Relaxed structures: Li2NiCuO4

One point defect at a time was put into Li2NiCuO4: O vacancy (3-fold site); Li interstitial. The perfect cell has 32 atoms. Its lattice was held, and the atoms relaxed.

Li2NiCuO4 (P2/m), relaxed in r2SCAN:
{"group": "P2/m", "cell": {"a": 4.981, "b": 2.76, "c": 5.047, "beta": 100.98}, "sites": [["Cu", "1f", 0, 0.5, 0.5], ["Li", "1a", 0, 0, 0], ["Li", "1h", 0.5, 0.5, 0.5], ["Ni", "1d", 0.5, 0, 0], ["O", "2m", 0.2301, 0, 0.6648], ["O", "2n", 0.3058, 0.5, 0.1321]]}

Li2NiCuO4 (P2/m), relaxed in r2SCAN+rVV10:
{"group": "P2/m", "cell": {"a": 4.943, "b": 2.753, "c": 5.006, "beta": 100.19}, "sites": [["Cu", "1f", 0, 0.5, 0.5], ["Li", "1a", 0, 0, 0], ["Li", "1h", 0.5, 0.5, 0.5], ["Ni", "1d", 0.5, 0, 0], ["O", "2m", 0.2304, 0, 0.6656], ["O", "2n", 0.3036, 0.5, 0.1343]]}

A neutral O vacancy (3-fold site) in Li2NiCuO4 (P2/m), 32-atom cell, spin-polarized, relaxed in r2SCAN:
31
Lattice="6.3424 0 -0.6923 3.5394 5.5204 3.5049 3.5394 -5.5204 3.5049" pbc="T T T"
Ni 8.094 -2.76 1.062
O 3.768 0 1.139
Ni 8.094 2.76 1.062
Cu 4.997 -1.306 1.387
Cu 4.997 1.306 1.387
O 6.226 -2.713 1.579
O 6.226 2.713 1.579
Ni 1.823 0 1.744
O 8.421 -4.139 2.286
O 8.4 -1.368 2.295
O 8.4 1.368 2.295
O 8.421 4.139 2.286
Li 9.847 0 2.878
Li 6.716 -4.19 3.19
Li 6.721 -1.599 3.233
Li 6.721 1.599 3.233
Li 6.716 4.19 3.19
Li 3.541 -2.75 3.463
Li 3.541 2.75 3.463
O 4.943 -4.154 4.04
O 4.976 -1.377 4.01
O 4.976 1.377 4.01
O 4.943 4.154 4.04
O 7.159 -2.757 4.788
O 7.23 0 4.833
O 7.159 2.757 4.788
Cu 8.479 -1.417 4.928
Cu 8.479 1.417 4.928
O 9.736 0 5.013
Ni 5.304 0 5.249
Li 7.127 0 6.861

A neutral O vacancy (3-fold site) in Li2NiCuO4 (P2/m), 32-atom cell, spin-polarized, relaxed in PBEsol:
31
Lattice="6.3089 0 -0.6799 3.53 5.5351 3.5266 3.53 -5.5351 3.5266" pbc="T T T"
Ni 8.055 -2.766 1.085
O 3.759 0 1.124
Ni 8.055 2.766 1.085
Cu 4.979 -1.303 1.403
Cu 4.979 1.303 1.403
O 6.187 -2.716 1.606
O 6.187 2.716 1.606
Ni 1.815 0 1.754
O 8.385 -4.151 2.306
O 8.366 -1.366 2.309
O 8.366 1.366 2.309
O 8.385 4.151 2.306
Li 9.796 0 2.923
Li 6.684 -4.198 3.214
Li 6.684 4.198 3.214
Li 6.698 -1.59 3.256
Li 6.698 1.59 3.256
Li 3.533 -2.756 3.483
Li 3.533 2.756 3.483
O 4.961 -1.379 4.049
O 4.961 1.379 4.049
O 4.925 -4.168 4.08
O 4.925 4.168 4.08
O 7.145 -2.771 4.829
O 7.145 2.771 4.829
O 7.202 0 4.86
Cu 8.448 -1.418 4.969
Cu 8.448 1.418 4.969
O 9.702 0 5.062
Ni 5.291 0 5.283
Li 7.105 0 6.918

A neutral O vacancy (3-fold site) in Li2NiCuO4 (P2/m), 32-atom cell, spin-polarized, relaxed in r2SCAN+rVV10:
31
Lattice="6.3455 0 -0.6904 3.5366 5.507 3.4535 3.5366 -5.507 3.4535" pbc="T T T"
O 3.76 0 1.142
Cu 4.999 -1.301 1.371
Cu 4.999 1.301 1.371
O 6.231 -2.708 1.542
O 6.231 2.708 1.542
Ni 1.813 0 1.721
O 8.424 -4.132 2.262
O 8.4 -1.367 2.271
O 8.4 1.367 2.271
O 8.424 4.132 2.262
Li 9.854 0 2.807
Li 6.715 -4.176 3.141
Li 6.715 4.176 3.141
Li 6.721 -1.586 3.183
Li 6.721 1.586 3.183
Li 3.535 -2.746 3.419
Li 3.535 2.746 3.419
O 4.974 -1.373 3.929
O 4.974 1.373 3.929
O 4.94 -4.144 3.963
O 4.94 4.144 3.963
Ni 11.633 -2.753 4.49
Ni 11.633 2.753 4.49
O 7.155 -2.751 4.719
O 7.219 0 4.745
O 7.155 2.751 4.719
Cu 8.478 -1.411 4.848
Cu 8.478 1.411 4.848
O 9.742 0 4.934
Ni 5.299 0 5.169
Li 7.118 0 6.764

A neutral Li interstitial in Li2NiCuO4 (P2/m), 32-atom cell, relaxed in r2SCAN:
{"group": "C2/m", "cell": {"a": 9.962, "b": 11.041, "c": 6.38, "beta": 129.05}, "sites": [["Cu", "8j", 0.2465, 0.125, 0.4953], ["Li", "2a", 0, 0, 0], ["Li", "2b", 0, 0.5, 0], ["Li", "2d", 0, 0.5, 0.5], ["Li", "4g", 0, 0.249, 0], ["Li", "4h", 0, 0.0981, 0.5], ["Li", "4h", 0, 0.301, 0.5], ["Ni", "4e", 0.25, 0.25, 0], ["Ni", "4i", 0.2464, 0, 0.0001], ["O", "4i", 0.2192, 0, 0.6688], ["O", "4i", 0.2416, 0.5, 0.6878], ["O", "8j", 0.0823, 0.127, 0.8542], ["O", "8j", 0.0826, 0.3772, 0.8416], ["O", "8j", 0.2323, 0.2484, 0.6801]]}

A neutral Li interstitial in Li2NiCuO4 (P2/m), 32-atom cell, relaxed in PBEsol:
{"group": "C2/m", "cell": {"a": 9.98, "b": 11.07, "c": 6.345, "beta": 128.88}, "sites": [["Cu", "8j", 0.2468, 0.1249, 0.4955], ["Li", "2a", 0, 0, 0], ["Li", "2b", 0, 0.5, 0], ["Li", "2d", 0, 0.5, 0.5], ["Li", "4g", 0, 0.2491, 0], ["Li", "4h", 0, 0.0977, 0.5], ["Li", "4h", 0, 0.3004, 0.5], ["Ni", "4e", 0.25, 0.25, 0], ["Ni", "4i", 0.2463, 0, 0.9998], ["O", "4i", 0.2185, 0, 0.668], ["O", "4i", 0.2417, 0.5, 0.688], ["O", "8j", 0.0834, 0.1271, 0.8554], ["O", "8j", 0.0836, 0.3774, 0.8426], ["O", "8j", 0.2322, 0.2484, 0.6799]]}

A neutral Li interstitial in Li2NiCuO4 (P2/m), 32-atom cell, relaxed in r2SCAN+rVV10:
{"group": "C2/m", "cell": {"a": 9.886, "b": 11.014, "c": 6.383, "beta": 129.47}, "sites": [["Cu", "8j", 0.2466, 0.125, 0.4953], ["Li", "2a", 0, 0, 0], ["Li", "2b", 0, 0.5, 0], ["Li", "2d", 0, 0.5, 0.5], ["Li", "4g", 0, 0.2493, 0], ["Li", "4h", 0, 0.0984, 0.5], ["Li", "4h", 0, 0.3013, 0.5], ["Ni", "4e", 0.25, 0.25, 0], ["Ni", "4i", 0.2463, 0, 0.0001], ["O", "4i", 0.2203, 0, 0.6706], ["O", "4i", 0.2425, 0.5, 0.6892], ["O", "8j", 0.0801, 0.127, 0.852], ["O", "8j", 0.0804, 0.3773, 0.839], ["O", "8j", 0.2331, 0.2481, 0.6815]]}
